Relaxed structures: MoNbAl4

Hydrostatic pressure was applied to MoNbAl4. The atoms and the lattice relaxed at each pressure.

MoNbAl4 (P2), at 2.5 GPa, relaxed in PBE:
{"group": "P2", "cell": {"a": 4.907, "b": 6.888, "c": 8.475, "beta": 90.01}, "sites": [["Al", "2e", 0.0084, 0.0011, 0.6628], ["Al", "2e", 0.0144, 0.3244, 0.8417], ["Al", "2e", 0.256, 0.6851, 0.425], ["Al", "2e", 0.2673, 0.6398, 0.0867], ["Al", "2e", 0.4977, 0.3577, 0.6806], ["Al", "2e", 0.4994, 0.9913, 0.1696], ["Mo", "1c", 0.5, 0.3118, 0], ["Mo", "2e", 0.2309, 0.6734, 0.7568], ["Nb", "1a", 0, 0.9701, 0], ["Nb", "1b", 0, 0.3375, 0.5], ["Nb", "1d", 0.5, 0.0349, 0.5]]}

MoNbAl4 (P2), at 5 GPa, relaxed in PBE:
{"group": "P2", "cell": {"a": 4.876, "b": 6.858, "c": 8.419, "beta": 90.0}, "sites": [["Al", "2e", 0.0082, 0.9987, 0.337], ["Al", "2e", 0.0141, 0.6755, 0.1586], ["Al", "2e", 0.2563, 0.3148, 0.5756], ["Al", "2e", 0.2668, 0.3599, 0.9135], ["Al", "2e", 0.4985, 0.6427, 0.3197], ["Al", "2e", 0.4986, 0.0091, 0.8302], ["Mo", "1c", 0.5, 0.6884, 0], ["Mo", "2e", 0.2314, 0.3271, 0.2438], ["Nb", "1a", 0, 0.029, 0], ["Nb", "1b", 0, 0.6616, 0.5], ["Nb", "1d", 0.5, 0.9657, 0.5]]}

MoNbAl4 (P2), at 7.5 GPa, relaxed in PBE:
{"group": "P2", "cell": {"a": 4.848, "b": 6.83, "c": 8.367, "beta": 90.01}, "sites": [["Al", "2e", 0.0081, 0.9985, 0.337], ["Al", "2e", 0.0139, 0.6754, 0.1588], ["Al", "2e", 0.2566, 0.3147, 0.5762], ["Al", "2e", 0.2664, 0.3598, 0.9137], ["Al", "2e", 0.4979, 0.0094, 0.8301], ["Al", "2e", 0.4992, 0.643, 0.3199], ["Mo", "1c", 0.5, 0.6885, 0], ["Mo", "2e", 0.2318, 0.3274, 0.2443], ["Nb", "1a", 0, 0.0282, 0], ["Nb", "1b", 0, 0.6609, 0.5], ["Nb", "1d", 0.5, 0.9662, 0.5]]}

MoNbAl4 (P2), at 10 GPa, relaxed in PBE:
{"group": "P2", "cell": {"a": 4.822, "b": 6.803, "c": 8.317, "beta": 90.01}, "sites": [["Al", "2e", 0.008, 0.9984, 0.3369], ["Al", "2e", 0.0136, 0.6753, 0.159], ["Al", "2e", 0.2568, 0.3146, 0.5767], ["Al", "2e", 0.266, 0.3596, 0.9138], ["Al", "2e", 0.4973, 0.0097, 0.83], ["Al", "2e", 0.4998, 0.6432, 0.3201], ["Mo", "1c", 0.5, 0.6887, 0], ["Mo", "2e", 0.2322, 0.3277, 0.2447], ["Nb", "1a", 0, 0.0276, 0], ["Nb", "1b", 0, 0.6603, 0.5], ["Nb", "1d", 0.5, 0.9666, 0.5]]}
